W2Co2CS (Pmn21)

The starting structure is that of CoWP (Pnma), with P replaced by equal parts of C and S in one ordered arrangement.

The geometry is from PBE (VASP, 520 eV cutoff) under symmetry constraints. Values from the machine-learned potential SevenNet-0 follow a separate relaxation.

Computing times, on virtual CPUs of a shared server
Method | k-points | One run
PBE (VASP) | 8×6×5 | 3.9 min on 4 CPUs
revTPSS (VASP) | 8×6×5 | 7.3 min on 12 CPUs
SevenNet-0 | n/a | under 1 s on 1 CPU
One run is the wall time to compute the 12-atom cell from scratch, at fixed geometry with those k-points, plus any analysis of its bands, orbitals and charges, which differs between methods.

A machine-learned potential finds that this structure, once disturbed, distorts and gains at least 10 meV per atom. The properties listed below are for a state with no moment on Co. The formation energy's elemental references include diamond-cubic C and the S8 molecule. The density of states is a broadened average over interpolated bands, and can be 20% or more from the value at the Fermi level itself.

data_W2Co2CS
_symmetry_space_group_name_H-M 'Pmn21'
_symmetry_Int_Tables_number 31
_cell_length_a 3.914
_cell_length_b 5.239
_cell_length_c 6.77
_cell_angle_alpha 90
_cell_angle_beta 90
_cell_angle_gamma 90
loop_
_atom_site_label
_atom_site_fract_x
_atom_site_fract_y
_atom_site_fract_z
C1 0 0.0375 0.1388
S1 0 0.5186 0.3593
Co1 0 0.1304 0.41
Co2 0 0.6751 0.0766
W1 0 0.1814 0.853
W2 0 0.7197 0.6623

At 0 K, SevenNet-0 finds it unstable, with imaginary vibration at the zone centre (down to 74i cm⁻¹). In PBE it is unstable against its elements.

Formation energy (eV/atom): PBE gives 0.148, SevenNet-0 gives 0.072
Volume per atom (Å³): PBE gives 11.57, SevenNet-0 gives 11.67
Density of states within 0.4 eV of E_F (states/eV per atom): PBE gives 0.64

It has no band gap in PBE, and the states at the Fermi level are mainly Co d and W d.